Relaxed structures: Cu2ZnSiS4

In Cu2ZnSiS4, one Zn atom in 4 was replaced by Pd, Sn or Te. All runs used one cell of 32 atoms, in which the atoms and the lattice relaxed.

Pd substituting for Zn in Cu2ZnSiS4 (Pmn21), 1 in 4, relaxed in r2SCAN:
32
Lattice="0 6.2676 6.0912 0 -6.3922 6.2205 7.3638 -0.0623 6.1559" pbc="T T T"
Cu 1.774 1.126 3.056
Zn 0 -2.23 3.162
S 1.941 -1.058 3.848
S 0 1.915 4.19
Cu 1.874 -1.123 6.113
Cu 5.55 -1.134 6.117
Si 0 -4.223 6.231
Zn 3.675 2.155 6.158
Si 0 2.007 6.306
S 0 -2.156 6.795
S 5.635 1.037 6.918
S 0 4.055 6.907
S 1.729 -5.293 6.982
S 1.771 1.003 6.994
S 3.699 -2.057 7.142
Pd 0 -2.651 9.059
Cu 5.59 1.064 9.212
Si 3.691 4.161 9.234
Si 3.673 -2.169 9.299
Cu 1.868 0.9 9.271
S 5.46 5.084 9.942
S 3.694 -4.199 10.029
S 1.903 -1.246 10.007
S 5.423 -1.12 10.004
S 3.67 2.131 9.965
S 0 1.9 10.175
Cu 1.814 -1.196 12.273
Cu 5.49 -1.185 12.268
Zn 3.689 2.093 12.314
S 5.593 0.94 13.15
S 3.665 -2.119 13.298
Cu 5.495 0.838 15.427

Pd substituting for Zn in Cu2ZnSiS4 (Pmn21), 1 in 4, relaxed in PBEsol:
32
Lattice="0 6.2097 6.0439 0 -6.3309 6.1698 7.3201 -0.0606 6.1069" pbc="T T T"
Cu 1.779 1.119 3.034
Zn 0 -2.212 3.133
S 1.918 -1.032 3.822
S 0 1.904 4.117
Cu 1.866 -1.114 6.06
Cu 5.515 -1.133 6.075
Zn 3.659 2.126 6.109
Si 0 -4.178 6.196
Si 0 1.984 6.238
S 0 -2.109 6.758
S 0 4.04 6.846
S 1.73 -5.263 6.938
S 1.772 0.98 6.943
S 5.59 1.007 6.875
S 3.674 -2.028 7.061
Pd 0 -2.54 9.023
Cu 5.541 1.059 9.141
Si 3.651 -2.15 9.223
Cu 1.849 0.895 9.197
Si 3.669 4.121 9.16
S 3.676 -4.187 9.946
S 1.873 -1.23 9.937
S 5.402 -1.092 9.929
S 3.644 2.083 9.883
S 5.447 5.041 9.874
S 0 1.872 10.082
Cu 1.805 -1.193 12.182
Cu 5.454 -1.175 12.167
Zn 3.661 2.066 12.216
S 5.548 0.92 13.05
S 3.646 -2.088 13.168
Cu 5.471 0.834 15.303

Pd substituting for Zn in Cu2ZnSiS4 (Pmn21), 1 in 4, relaxed in HISS:
32
Lattice="0 6.2964 6.1069 0 -6.4375 6.253 7.3697 -0.0706 6.1799" pbc="T T T"
Cu 1.773 1.114 3.075
Zn 0 -2.239 3.191
S 1.956 -1.09 3.858
S 0 1.973 4.253
Cu 5.561 -1.136 6.13
Si 0 -4.252 6.242
Cu 1.894 -1.127 6.152
Zn 3.674 2.179 6.174
Si 0 2.04 6.368
S 0 -2.194 6.835
S 5.656 1.079 6.929
S 1.714 -5.288 7.002
S 1.759 1.031 6.999
S 0 4.057 6.959
S 3.718 -2.092 7.199
Pd 0 -2.755 9.069
Si 3.693 -2.214 9.333
Cu 1.857 0.872 9.303
Cu 5.597 1.043 9.255
Si 3.677 4.153 9.26
S 5.461 5.042 9.932
S 1.908 -1.325 10.005
S 5.414 -1.161 10.038
S 3.661 2.154 10.004
S 3.709 -4.213 10.077
S 0 1.928 10.233
Cu 1.809 -1.207 12.31
Cu 5.476 -1.197 12.332
Zn 3.695 2.109 12.354
S 5.61 0.961 13.179
S 3.652 -2.163 13.379
Cu 5.513 0.801 15.483

Pd substituting for Zn in Cu2ZnSiS4 (Pmn21), 1 in 4, relaxed in HSE06:
32
Lattice="0 6.3128 6.1268 0 -6.4503 6.2692 7.4022 -0.0688 6.198" pbc="T T T"
Cu 1.77 1.13 3.082
Zn 0 -2.249 3.2
S 1.965 -1.08 3.871
S 0 1.971 4.258
Cu 5.584 -1.141 6.146
Cu 1.894 -1.134 6.167
Zn 3.689 2.189 6.194
Si 0 -4.263 6.268
Si 0 2.042 6.386
S 0 -2.194 6.854
S 1.725 -5.312 7.024
S 1.768 1.026 7.028
S 5.677 1.07 6.953
S 0 4.076 6.971
S 3.731 -2.081 7.214
Pd 0 -2.764 9.09
Cu 1.867 0.88 9.335
Cu 5.632 1.061 9.28
Si 3.7 4.172 9.29
Si 3.703 -2.21 9.361
S 1.906 -1.318 10.039
S 3.679 2.155 10.028
S 5.496 5.064 9.968
S 3.723 -4.226 10.099
S 5.437 -1.149 10.069
S 0 1.922 10.263
Cu 1.819 -1.21 12.344
Cu 5.508 -1.203 12.365
Zn 3.713 2.121 12.392
S 5.634 0.957 13.226
S 3.671 -2.15 13.412
Cu 5.535 0.811 15.533

Sn substituting for Zn in Cu2ZnSiS4 (Pmn21), 1 in 4, relaxed in r2SCAN:
32
Lattice="0 6.4108 6.1913 0 -6.3058 6.0818 7.5757 0.0525 6.1365" pbc="T T T"
Zn 0 -2.294 3.04
Cu 1.879 1.162 3.079
S 1.858 -1.084 3.779
S 0 2.077 4.025
Si 0 -4.299 6.064
Cu 1.89 -1.075 6.091
Cu 5.666 -1.082 6.228
Si 0 2.115 6.168
Zn 3.806 2.243 6.204
S 0 -2.261 6.621
S 1.77 -5.244 6.873
S 1.78 1.098 6.889
S 5.805 1.115 6.928
S 0 4.149 6.864
S 3.758 -1.989 7.119
Sn 0 -1.652 9.235
Cu 1.96 1.192 9.154
Cu 5.697 1.215 9.215
Si 3.921 -2.01 9.272
Si 3.654 4.348 9.326
S 3.779 -4.039 9.933
S 5.718 -1.032 9.915
S 3.796 2.319 9.988
S 0 1.937 10.101
S 2.44 -0.825 10.163
S 5.136 5.533 10.218
Cu 5.685 -1.022 12.227
Zn 3.77 2.295 12.34
Cu 1.91 -1.029 12.365
S 5.795 1.151 13.026
S 3.818 -1.937 13.255
Cu 5.616 1.245 15.291

Sn substituting for Zn in Cu2ZnSiS4 (Pmn21), 1 in 4, relaxed in PBEsol:
32
Lattice="0 6.3474 6.1462 0 -6.245 6.039 7.5299 0.0512 6.0926" pbc="T T T"
Zn 0 -2.267 3.022
Cu 1.866 1.154 3.062
S 1.841 -1.056 3.764
S 0 2.06 3.972
Si 0 -4.262 6.024
Cu 1.883 -1.073 6.048
Si 0 2.091 6.119
Cu 5.637 -1.075 6.191
Zn 3.782 2.212 6.152
S 0 -2.216 6.574
S 1.773 -5.205 6.839
S 1.783 1.07 6.844
S 0 4.129 6.819
S 5.757 1.091 6.892
S 3.735 -1.964 7.044
Cu 1.938 1.179 9.085
Si 3.896 -1.996 9.203
Sn 0 -1.595 9.171
Cu 5.664 1.205 9.155
Si 3.633 4.3 9.256
S 3.756 -4.033 9.854
S 5.689 -1.005 9.857
S 3.773 2.264 9.907
S 0 1.906 10.009
S 2.422 -0.801 10.109
S 5.108 5.495 10.162
Cu 5.647 -1.022 12.141
Zn 3.748 2.263 12.245
Cu 1.893 -1.023 12.284
S 5.747 1.121 12.937
S 3.795 -1.913 13.137
Cu 5.592 1.23 15.177

Sn substituting for Zn in Cu2ZnSiS4 (Pmn21), 1 in 4, relaxed in HISS:
32
Lattice="0 6.4545 6.1923 0 -6.3524 6.0865 7.6088 0.051 6.1394" pbc="T T T"
Zn 0 -2.32 3.044
Cu 1.888 1.164 3.082
S 1.866 -1.124 3.761
S 0 2.127 4.04
Si 0 -4.326 6.076
Cu 1.894 -1.087 6.101
Cu 5.687 -1.093 6.222
Si 0 2.136 6.169
Zn 3.822 2.265 6.209
S 0 -2.31 6.677
S 1.765 -5.264 6.85
S 1.769 1.13 6.868
S 5.844 1.139 6.903
S 0 4.145 6.867
S 3.782 -2.024 7.142
Cu 1.973 1.204 9.164
Cu 5.721 1.215 9.222
Si 3.952 -2.032 9.274
Sn 0 -1.683 9.279
Si 3.657 4.371 9.327
S 3.802 -4.037 9.948
S 5.743 -1.073 9.901
S 3.807 2.367 10.001
S 2.47 -0.855 10.132
S 0 1.969 10.133
S 5.139 5.549 10.185
Cu 5.715 -1.036 12.24
Zn 3.787 2.316 12.349
Cu 1.922 -1.042 12.361
S 5.84 1.181 13.008
S 3.827 -1.973 13.281
Cu 5.636 1.255 15.304

Sn substituting for Zn in Cu2ZnSiS4 (Pmn21), 1 in 4, relaxed in HSE06:
32
Lattice="0 6.4685 6.2114 0 -6.373 6.1122 7.6362 0.0478 6.1618" pbc="T T T"
Zn 0 -2.333 3.059
Cu 1.896 1.168 3.092
S 1.876 -1.12 3.781
S 0 2.106 4.053
Si 0 -4.339 6.102
Cu 1.903 -1.096 6.122
Cu 5.711 -1.102 6.245
Si 0 2.132 6.192
Zn 3.837 2.27 6.23
S 0 -2.308 6.69
S 1.771 -5.288 6.884
S 1.778 1.121 6.899
S 5.865 1.133 6.934
S 0 4.158 6.885
S 3.795 -2.02 7.163
Cu 1.977 1.206 9.195
Si 3.961 -2.04 9.31
Sn 0 -1.702 9.317
Cu 5.74 1.215 9.254
Si 3.675 4.381 9.359
S 5.76 -1.072 9.943
S 3.813 -4.06 9.979
S 3.823 2.36 10.029
S 2.472 -0.852 10.176
S 0 1.956 10.165
S 5.165 5.569 10.226
Cu 5.733 -1.048 12.284
Cu 1.925 -1.054 12.407
Zn 3.8 2.318 12.392
S 5.859 1.169 13.061
S 3.841 -1.973 13.325
Cu 5.659 1.254 15.357

Te substituting for Zn in Cu2ZnSiS4 (Pmn21), 1 in 4, relaxed in r2SCAN:
32
Lattice="0 6.4376 6.1729 0 -6.4608 6.1972 7.4444 -0.0116 6.1851" pbc="T T T"
Zn 0 -2.335 3.117
Cu 1.853 1.115 3.091
S 1.912 -1.107 3.834
S 0 1.791 4.2
Si 0 -4.455 6.144
Cu 1.945 -1.069 6.145
Si 0 1.987 6.243
Zn 3.713 2.217 6.249
Cu 5.593 -1.18 6.266
S 0 -2.306 6.431
S 0 4.066 6.939
S 1.749 -5.384 6.995
S 1.809 1.05 7.036
S 5.695 1.065 6.983
S 3.697 -2.1 7.215
Te 0 -1.71 8.809
Cu 1.992 1.144 9.3
Cu 5.591 1.103 9.276
Si 3.774 -2.145 9.378
Si 3.671 4.304 9.366
S 5.533 -1.119 10.02
S 3.662 -4.156 10.091
S 3.782 2.293 10.079
S 2.204 -0.964 10.224
S 0 1.907 10.172
S 5.24 5.485 10.211
Cu 5.499 -1.081 12.331
Zn 3.732 2.206 12.434
Cu 1.852 -1.192 12.451
S 5.636 1.038 13.221
S 3.747 -2.112 13.401
Cu 5.452 1.133 15.485

Te substituting for Zn in Cu2ZnSiS4 (Pmn21), 1 in 4, relaxed in PBEsol:
32
Lattice="0 6.3848 6.137 0 -6.3937 6.1465 7.3826 -0.0044 6.1418" pbc="T T T"
Zn 0 -2.303 3.128
Cu 1.822 1.11 3.08
S 1.9 -1.06 3.829
S 0 1.881 4.144
Si 0 -4.428 6.083
Cu 1.928 -1.064 6.127
Cu 5.558 -1.159 6.23
Si 0 1.982 6.209
Zn 3.686 2.197 6.205
S 0 -2.275 6.287
S 0 4.057 6.925
S 1.748 -5.348 6.958
S 1.805 1.031 6.997
S 5.635 1.041 6.953
S 3.677 -2.068 7.144
Te 0 -1.675 8.674
Cu 1.975 1.134 9.239
Cu 5.56 1.106 9.222
Si 3.731 -2.112 9.314
Si 3.652 4.278 9.31
S 3.631 -4.133 10.014
S 5.482 -1.065 9.971
S 3.752 2.256 10.009
S 0 1.875 10.069
S 2.139 -0.945 10.158
S 5.244 5.444 10.153
Cu 5.454 -1.068 12.269
Zn 3.696 2.192 12.347
Cu 1.825 -1.163 12.372
S 5.577 1.026 13.138
S 3.706 -2.072 13.286
Cu 5.407 1.13 15.38

Te substituting for Zn in Cu2ZnSiS4 (Pmn21), 1 in 4, relaxed in HISS:
32
Lattice="0 6.4662 6.1484 0 -6.5181 6.2025 7.495 -0.026 6.1755" pbc="T T T"
Zn 0 -2.361 3.099
Cu 1.878 1.12 3.078
S 1.916 -1.167 3.809
S 0 1.738 4.193
Cu 1.971 -1.084 6.124
Si 0 -4.465 6.192
Cu 5.645 -1.213 6.248
Si 0 1.977 6.215
Zn 3.727 2.217 6.233
S 0 -2.338 6.595
S 5.746 1.081 6.935
S 0 4.031 6.896
S 1.749 -5.411 6.962
S 1.796 1.058 6.999
S 3.731 -2.152 7.214
Te 0 -1.701 8.948
Cu 5.617 1.094 9.253
Cu 1.983 1.156 9.28
Si 3.665 4.294 9.324
Si 3.83 -2.198 9.351
S 5.579 -1.193 9.984
S 3.695 -4.18 10.083
S 3.8 2.313 10.056
S 5.224 5.479 10.126
S 2.271 -1.014 10.153
S 0 1.946 10.213
Cu 5.525 -1.11 12.3
Cu 1.85 -1.239 12.423
Zn 3.768 2.191 12.409
S 5.699 1.032 13.175
S 3.764 -2.178 13.39
Cu 5.512 1.13 15.455

Te substituting for Zn in Cu2ZnSiS4 (Pmn21), 1 in 4, relaxed in HSE06:
32
Lattice="0 6.4887 6.1781 0 -6.5365 6.228 7.5106 -0.0239 6.203" pbc="T T T"
Zn 0 -2.373 3.118
Cu 1.877 1.12 3.096
S 1.926 -1.156 3.833
S 0 1.771 4.206
Si 0 -4.486 6.208
Cu 1.97 -1.088 6.156
Si 0 1.985 6.245
Cu 5.654 -1.214 6.281
Zn 3.737 2.23 6.263
S 0 -2.342 6.579
S 0 4.054 6.933
S 1.754 -5.436 7
S 1.804 1.057 7.036
S 5.756 1.076 6.975
S 3.736 -2.146 7.245
Te 0 -1.706 8.948
Cu 5.633 1.097 9.299
Cu 1.99 1.156 9.322
Si 3.828 -2.198 9.397
Si 3.682 4.315 9.372
S 5.584 -1.18 10.036
S 3.701 -4.197 10.122
S 3.81 2.316 10.097
S 2.257 -1.007 10.212
S 0 1.937 10.246
S 5.254 5.506 10.187
Cu 5.54 -1.112 12.359
Cu 1.857 -1.238 12.485
Zn 3.774 2.206 12.466
S 5.707 1.033 13.239
S 3.775 -2.169 13.448
Cu 5.521 1.133 15.525
